WTa3C4 (Amm2)

This crystal was modelled from WSi3C4 (Amm2; itself made from SiC by substitution) by replacing Si by Ta.

How was it computed?
r2SCAN: meta-GGA DFT (our DFT code), gave the structure
HSE06: hybrid DFT (our DFT code), relaxed for itself
PBEsol: plane-wave DFT (our DFT code), relaxed for itself
PET-OMAD-S: machine-learned potential, relaxed for itself

Computing times, on virtual CPUs of a shared AMD EPYC server
Method | k-points | One run
r2SCAN (our DFT code) | 12×7×7 | 83 s on 1 CPU
r2SCAN (VASP) | 12×7×7 | not given
PBEsol (our DFT code) | 12×7×7 | 75 s on 1 CPU
r2SCAN+SOC (our DFT code) | 12×7×7 | 85 s on 2 CPUs
TM (VASP) | 12×7×7 | not given
HSE06 (our DFT code) | 10×6×6 | 90 s on 4 CPUs
PET-OMAD-S | n/a | under 1 s on 1 CPU
One run is the wall time to compute the 8-atom cell from scratch, at fixed geometry with those k-points, plus any analysis of its bands, orbitals and charges, which differs between methods.

The formation energy's elemental references include diamond-cubic C. HSE06 tends to make a metal's bands too wide and its moments too large, so a GGA is often nearer to measurement. The density of states is a broadened average over interpolated bands, and can be 20% or more from the value at the Fermi level itself.

Where are the atoms?
The crystal is orthorhombic (Amm2). Its primitive cell in extended XYZ format, in Å:
8
Lattice="-3.3831 0 0 0 -3.3732 4.7775 0 3.3732 4.7775" pbc="T T T"
C 0 0 9.548
C -1.692 -1.646 7.14
C -1.692 1.646 7.14
C 0 0 4.841
Ta 0 -1.682 3.584
Ta 0 1.682 3.584
Ta -1.692 0 1.188
W -1.692 0 5.971

What does the calculation predict?
Property | r2SCAN | HSE06 | PBEsol | PET-OMAD-S
Formation energy (eV/atom) | −0.070 | 0.024 | 0.085 | 0.083
Volume per atom (Å³) | 13.63 | 13.53 | 13.46 | 13.46
Bulk modulus (GPa) | n/a | n/a | 247 | 248
Density of states at E_F (states/eV per atom) | 0.44 | 0.35 | 0.48 | n/a
Shear modulus (GPa) | n/a | n/a | 70 | 64
Debye temperature from elasticity (K) | n/a | n/a | 341 | 328
Highest phonon at Γ (cm⁻¹) | 732 | 747 | 731 | 740

It has no band gap in r2SCAN, and the states at the Fermi level are mainly Ta d and W d. It has none in HSE06 either.

What is known of its stability?
At 0 K, r2SCAN finds no imaginary vibration at the zone centre.